Relaxed structures: Zn4Te3S

The amount of Cu in Zn4Te3S was varied, by putting it in place of one Zn atom in cells of 32, 16 and 8 atoms. In each cell the atoms and the lattice relaxed.

Cu substituting for Zn in Zn4Te3S (P-43m), 6.25% Cu, relaxed in PBE (VASP):
{"group": "R3m", "cell": {"a": 16.902, "c": 10.379}, "sites": [["Cu", "3a", 0, 0, 0.4747], ["S", "3a", 0, 0, 0.2513], ["S", "9b", 0.0005, 0.5002, 0.2502], ["Te", "9b", 0.0833, 0.1666, 0.9166], ["Te", "9b", 0.1607, 0.0803, 0.5824], ["Te", "18c", 0.0004, 0.25, 0.251], ["Zn", "9b", 0.077, 0.1541, 0.1725], ["Zn", "9b", 0.1667, 0.3333, 0.8172], ["Zn", "9b", 0.1781, 0.089, 0.8361], ["Zn", "18c", 0.0096, 0.2529, 0.5072]]}

Cu substituting for Zn in Zn4Te3S (P-43m), 12.5% Cu, relaxed in PBE (VASP):
{"group": "R3m", "cell": {"a": 8.416, "c": 20.739}, "sites": [["Cu", "3a", 0, 0, 0.2627], ["S", "3a", 0, 0, 0.3744], ["S", "3a", 0, 0, 0.8744], ["Te", "9b", 0.0106, 0.5053, 0.8753], ["Te", "9b", 0.1671, 0.3343, 0.7077], ["Zn", "3a", 0, 0, 0.7576], ["Zn", "9b", 0.1761, 0.3522, 0.5794], ["Zn", "9b", 0.1794, 0.3588, 0.0812]]}

Cu substituting for Zn in Zn4Te3S (P-43m), 25% Cu, relaxed in PBE (VASP):
{"group": "R3m", "cell": {"a": 8.303, "c": 10.457}, "sites": [["Cu", "3a", 0, 0, 0.5254], ["S", "3a", 0, 0, 0.7471], ["Te", "9b", 0.1714, 0.3428, 0.0811], ["Zn", "9b", 0.0238, 0.5119, 0.4947]]}
